Magnetic moments of Gd3Os2Ge3 (Cmcm)

The starting structure is that of Tm3Ru2Ge3 (Cmcm), with Tm replaced by Gd, and Ru replaced by Os.

Method
VASP relaxed the atoms and the lattice in PBE+U, with PBE PAW potentials (Ge_d, Gd, Os), a 520 eV cutoff, Gaussian smearing of 0.1 eV, U = 6 eV on Gd f and 7×7×2 k-points along the computed cell's own vectors. The spins are collinear and spin–orbit coupling is left out, so no moment has an orbital part. An atom's moment is the part within a sphere round it, so the atoms' moments needn't add up to the cell's. In a test, a search of spin orders like the one below ended with antiparallel spins for three in four known antiferromagnets, and with parallel ones for seven in eight ferromagnets.

Computing times, on virtual CPUs of a shared Intel Xeon server
Method | k-points | Work | Runs | Total CPU time
PBE+U (VASP) | 7×7×2 | 1 cell of 16 atoms, relaxed | 8 | 67 h
A total includes any relaxation, mostly from another method's geometry, and further runs for band edges, spin states, other properties or references, whose cells and meshes can differ.

The PBE+U formation energy is against the pure elements, each relaxed by the same method, and has no fitted corrections. In a test on known compounds, such values lay typically 0.05 eV per atom from measured enthalpies, and over 0.18 in one case of ten. It doesn't show whether the crystal is stable against other compounds.

Structure
The crystal is orthorhombic (Cmcm). Its 16-atom cell in fractional coordinates:
a, b, c = 5.911, 5.911, 14.06 Å; α, β, γ = 90°, 90°, 137.21°
Ge 0.6182 0.3818 0.9602
Ge 0.3818 0.6182 0.0398
Ge 0.6182 0.3818 0.5398
Ge 0.3818 0.6182 0.4602
Ge 0.3309 0.6691 0.75
Ge 0.6691 0.3309 0.25
Gd 0.923 0.077 0.8857
Gd 0.077 0.923 0.1143
Gd 0.923 0.077 0.6143
Gd 0.077 0.923 0.3857
Gd 0.6451 0.3549 0.75
Gd 0.3549 0.6451 0.25
Os 0.7862 0.2138 0.4167
Os 0.2138 0.7862 0.5833
Os 0.7862 0.2138 0.0833
Os 0.2138 0.7862 0.9167

Spin moments in μB, in the same order of atoms:
PBE+U: 0.00 0.00 0.00 0.00 −0.04 0.04 6.92 −6.92 6.92 −6.92 6.92 −6.92 0.07 −0.07 0.07 −0.07

Results
Net spin moment of the 16-atom cell: PBE+U gives 0.00 μB
Formation energy: PBE+U gives −0.579 eV/atom
Volume: PBE+U gives 20.86 Å³ per atom

In PBE+U the state given has antiparallel spins that cancel, and no gap or one of under 0.1 eV. Its spins started with sizes of 7 μB on Gd. The crystal was first relaxed from a start with parallel spins, and two other patterns of signs were then tried at that geometry. The lower lay 3 meV per atom of Gd below the first state, so it was relaxed in its turn and is the one given. The first had parallel spins, with a net moment of 42.67 μB for this cell. So small a difference leaves the true order open. The relaxation kept the symmetry of the atoms and their starting spins. Any distortions of under 0.02 Å were then averaged out.